Relaxed structures from a DFT study of Ge (Fd-3m) with P on 1.56% of the Ge sites (6.8×10²⁰ cm⁻³); periodic array of neutral dopants, at the undoped r2SCAN lattice

They can include metastable forms, forms that only their symmetry keeps from distorting, and reference structures, such as a clean host or a free molecule. Many lattices were held, and may come from another functional.

A doped cell (63 Ge and 1 P atoms), relaxed in r2SCAN on the undoped crystal's lattice:
64
Lattice="11.353 0 0 0 11.353 0 0 0 11.353" pbc="T T T"
Ge 0.704 0.732 0.701
Ge 6.394 0.693 0.703
Ge 9.244 3.546 0.701
Ge 3.553 3.553 0.711
Ge 0.714 6.391 0.709
Ge 6.383 6.386 0.711
Ge 3.546 9.224 0.711
Ge 9.208 9.229 0.703
Ge 4.973 2.132 2.121
Ge 10.646 2.135 2.136
Ge 2.132 4.971 2.129
Ge 7.802 4.961 2.119
Ge 4.967 7.808 2.13
Ge 10.647 7.811 2.122
Ge 2.121 10.642 2.118
Ge 7.807 10.643 2.135
Ge 3.546 0.71 3.545
Ge 9.226 0.713 3.545
Ge 0.714 3.553 3.549
Ge 6.384 3.551 3.542
Ge 3.549 6.389 3.546
Ge 9.223 6.386 3.545
Ge 0.712 9.223 3.542
Ge 6.386 9.226 3.55
Ge 2.125 2.135 4.971
Ge 7.806 2.135 4.956
Ge 4.969 4.972 4.964
Ge 10.648 4.963 4.972
Ge 2.133 7.81 4.964
Ge 7.806 7.816 4.972
Ge 4.976 10.646 4.973
Ge 10.648 10.645 4.956
Ge 0.706 0.693 6.389
Ge 6.396 0.732 6.391
Ge 9.208 3.544 6.391
Ge 3.549 3.552 6.381
Ge 0.714 6.386 6.38
Ge 6.385 6.393 6.382
Ge 3.553 9.226 6.384
Ge 9.246 9.234 6.391
Ge 4.96 2.133 7.802
Ge 10.631 2.115 7.819
Ge 2.124 4.961 7.798
Ge 7.803 4.977 7.801
Ge 4.974 7.814 7.803
Ge 10.647 7.799 7.801
Ge 2.138 10.643 7.803
Ge 7.823 10.661 7.821
Ge 3.549 0.712 9.223
P 9.227 0.713 9.222
Ge 0.706 3.545 9.241
Ge 6.393 3.543 9.204
Ge 3.548 6.387 9.221
Ge 9.224 6.388 9.22
Ge 0.706 9.23 9.205
Ge 6.394 9.232 9.242
Ge 2.139 2.135 10.644
Ge 7.823 2.116 10.626
Ge 4.975 4.963 10.644
Ge 10.647 4.979 10.643
Ge 2.126 7.813 10.644
Ge 7.804 7.798 10.644
Ge 4.96 10.645 10.645
Ge 10.629 10.661 10.625
